Computed properties of HfSn2S5Se (Cm)

The starting structure is that of SnS2 (P-3m1), with 1/6 of the S replaced by Se and 1/3 of the Sn replaced by Hf in one ordered arrangement.

PBE+D3(BJ): plane-wave DFT (our DFT code), gave the structure
HSE06@PBE: hybrid DFT (GPAW), at the PBE+D3(BJ) geometry
PET-OMAD-S+D3(BJ): machine-learned potential, relaxed for itself

Computing times, on virtual CPUs of a shared Intel Xeon (Granite Rapids) server
Method | k-points | One run
PBE+D3(BJ) (our DFT code) | 7×7×3 | 2.6 min on 1 CPU
r2SCAN+D3(BJ)+SOC (our DFT code) | 7×7×3 | 11 min on 2 CPUs
HSE06@PBE (GPAW) | 4×4×2 | not given
PET-OMAD-S+D3(BJ) | n/a | under 1 s on 1 CPU
One run is the wall time to compute the 9-atom cell from scratch, at fixed geometry with those k-points, plus any analysis of its bands, orbitals and charges, which differs between methods.

The HSE06@PBE k-mesh misses a band edge, which was reached by a step of 0.15 eV along the PBE+D3(BJ) bands. The formation energy's elemental references include the S8 molecule.

{"space_group": "Cm (No. 8)", "abc_angstrom": [13.406, 3.668, 8.717], "angles": [90, 104.45, 90], "sites": [["S", "2a", 0.6405, 0, 0.0243], ["S", "2a", 0.3041, 0, 0.3636], ["S", "2a", 0.028, 0, 0.2973], ["S", "2a", 0.9709, 0, 0.6902], ["S", "2a", 0.6922, 0, 0.6397], ["Se", "2a", 0.3594, 0, 0.9863], ["Sn", "2a", 0.6653, 0, 0.3363], ["Sn", "2a", 0.3314, 0, 0.6712], ["Hf", "2a", 0.0082, 0, 0.9911]]}

Band gap (eV): PBE+D3(BJ) gives 0.39, HSE06@PBE gives 1.17
Formation energy (eV/atom): PBE+D3(BJ) gives −0.834, PET-OMAD-S+D3(BJ) gives −0.873
Volume per atom (Å³): PBE+D3(BJ) gives 23.06, PET-OMAD-S+D3(BJ) gives 21.46
Bulk modulus (GPa): PET-OMAD-S+D3(BJ) gives 42

In PBE+D3(BJ) the gap is indirect; the valence edge is mainly Se p and S p; the conduction edge is mainly S p, Sn s and Hf d.

At 0 K, PET-OMAD-S+D3(BJ) finds no imaginary vibration in a supercell of 36 atoms.